Computed properties of ZrGeO4 (P4/mmm)

This crystal was built from ZrTiO4 (P4/mmm; itself made from ZrO2 by substitution) by replacing Ti by Nb, then replacing Nb by Ge.

PBEsol: plane-wave DFT, gave the structure
SevenNet-l3i5: machine-learned potential, relaxed for itself

Computing times, on virtual CPUs of a shared Intel Xeon (Granite Rapids) server
Method | k-points | One run
PBEsol | 10×10×7 | 24 s on 1 CPU
r2SCAN | 10×10×7 | 16 s on 1 CPU
SevenNet-l3i5 | n/a | under 1 s on 1 CPU
One run is the wall time to compute the 6-atom cell from scratch, at fixed geometry with those k-points, plus any analysis of its bands, orbitals and charges, which differs between methods.

A machine-learned potential finds that this structure, once disturbed, distorts and gains at least 325 meV per atom.

data_ZrGeO4
_symmetry_space_group_name_H-M 'P4/mmm'
_symmetry_Int_Tables_number 123
_cell_length_a 3.494
_cell_length_b 3.494
_cell_length_c 4.959
_cell_angle_alpha 90
_cell_angle_beta 90
_cell_angle_gamma 90
loop_
_atom_site_label
_atom_site_fract_x
_atom_site_fract_y
_atom_site_fract_z
O1 0 0.5 0.2391
Ge1 0 0 0
Zr1 0.5 0.5 0.5

Zr has 8 O at 2.17 Å; Ge has 8 O at 2.11 Å.

Property | Method and value
Formation energy (eV/atom) | PBEsol gives −2.176, SevenNet-l3i5 gives −2.085
Volume per atom (Å³) | PBEsol gives 10.09, SevenNet-l3i5 gives 10.51
Highest TO phonon at Γ (cm⁻¹) | PBEsol gives 674, SevenNet-l3i5 gives 656

It has no band gap in PBEsol.

A sample of this composition has been made, with a cell that fits I41/amd (Hirano et al., 2002).

At 0 K, PBEsol finds it unstable, with imaginary vibration at the zone centre (down to 595i cm⁻¹).